Relaxed structures: GeSiO4

In GeSiO4, a fraction x of the Ge atoms was replaced by Sn. Every composition used one cell of 12 atoms with 2 of these sites, and the atoms and the lattice relaxed.

GeSiO4 (C2), relaxed in r2SCAN (VASP):
{"group": "C2", "cell": {"a": 8.972, "b": 5.0, "c": 8.934, "beta": 112.02}, "sites": [["Ge", "4c", 0.1877, 0.7712, 0.0649], ["O", "2a", 0, 0.9284, 0], ["O", "2b", 0, 0.307, 0.5], ["O", "4c", 0.1712, 0.5184, 0.9243], ["O", "4c", 0.2109, 0.9901, 0.4498], ["O", "4c", 0.2464, 0.6236, 0.2543], ["Si", "4c", 0.1876, 0.229, 0.5605]]}

GeSiO4 (C2), relaxed in rSCAN (VASP):
{"group": "C2", "cell": {"a": 8.975, "b": 5.009, "c": 8.941, "beta": 111.86}, "sites": [["Ge", "4c", 0.1878, 0.7732, 0.0654], ["O", "2a", 0, 0.9345, 0], ["O", "2b", 0, 0.3005, 0.5], ["O", "4c", 0.169, 0.5201, 0.9228], ["O", "4c", 0.2132, 0.9897, 0.4505], ["O", "4c", 0.2462, 0.6225, 0.255], ["Si", "4c", 0.1876, 0.227, 0.5602]]}

SnGeSi2O8 (P1), relaxed in PBE (VASP):
12
Lattice="4.5792 -2.5965 0.0443 4.5792 2.5962 0.0494 -3.3689 0.0085 8.693" pbc="T T T"
O 4.668 2.4 0.187
Ge 6.079 1.481 0.732
O 2.845 0.018 0.77
O 5.94 0.677 2.289
Si 1.369 -1.466 3.814
O 0.541 -0.071 3.967
O 2.891 -1.242 4.334
O 5.244 -0.072 4.71
Si 4.413 -1.469 4.861
O -0.171 0.668 6.383
O 2.884 0.243 8.177
Sn -0.28 1.476 8.153

SnGeSi2O8 (P1), relaxed in rSCAN (VASP):
12
Lattice="4.5221 -2.5585 0.044 4.5261 2.5654 0.0457 -3.3311 0.0002 8.5948" pbc="T T T"
O 4.608 2.383 0.177
Ge 6.011 1.465 0.722
O 2.828 0.024 0.756
O 5.877 0.653 2.268
Si 1.345 -1.449 3.775
O 0.512 -0.073 3.903
O 2.846 -1.202 4.296
O 5.185 -0.07 4.671
Si 4.352 -1.448 4.806
O -0.171 0.649 6.311
O 2.849 0.225 8.072
Sn -0.27 1.448 8.054

SnSiO4 (C2), relaxed in r2SCAN (VASP):
{"group": "C2", "cell": {"a": 9.024, "b": 5.188, "c": 9.57, "beta": 109.02}, "sites": [["O", "2a", 0, 0.993, 0], ["O", "2b", 0, 0.2524, 0.5], ["O", "4c", 0.1456, 0.5314, 0.9249], ["O", "4c", 0.229, 0.9757, 0.4619], ["O", "4c", 0.2486, 0.1225, 0.7278], ["Si", "4c", 0.1868, 0.2074, 0.5558], ["Sn", "4c", 0.1919, 0.7903, 0.0816]]}

SnSiO4 (C2), relaxed in PBE (VASP):
{"group": "C2", "cell": {"a": 9.137, "b": 5.254, "c": 9.673, "beta": 109.12}, "sites": [["O", "2a", 0, 0.9922, 0], ["O", "2b", 0, 0.2456, 0.5], ["O", "4c", 0.1458, 0.532, 0.9247], ["O", "4c", 0.232, 0.9761, 0.4641], ["O", "4c", 0.2497, 0.1249, 0.728], ["Si", "4c", 0.1869, 0.2073, 0.5557], ["Sn", "4c", 0.1921, 0.7909, 0.0811]]}

SnSiO4 (C2), relaxed in rSCAN (VASP):
{"group": "C2", "cell": {"a": 9.012, "b": 5.188, "c": 9.561, "beta": 109.0}, "sites": [["O", "2a", 0, 0.9894, 0], ["O", "2b", 0, 0.2521, 0.5], ["O", "4c", 0.1464, 0.5284, 0.9265], ["O", "4c", 0.2299, 0.9776, 0.4626], ["O", "4c", 0.2489, 0.1255, 0.7279], ["Si", "4c", 0.1869, 0.2091, 0.5558], ["Sn", "4c", 0.1919, 0.7887, 0.0812]]}
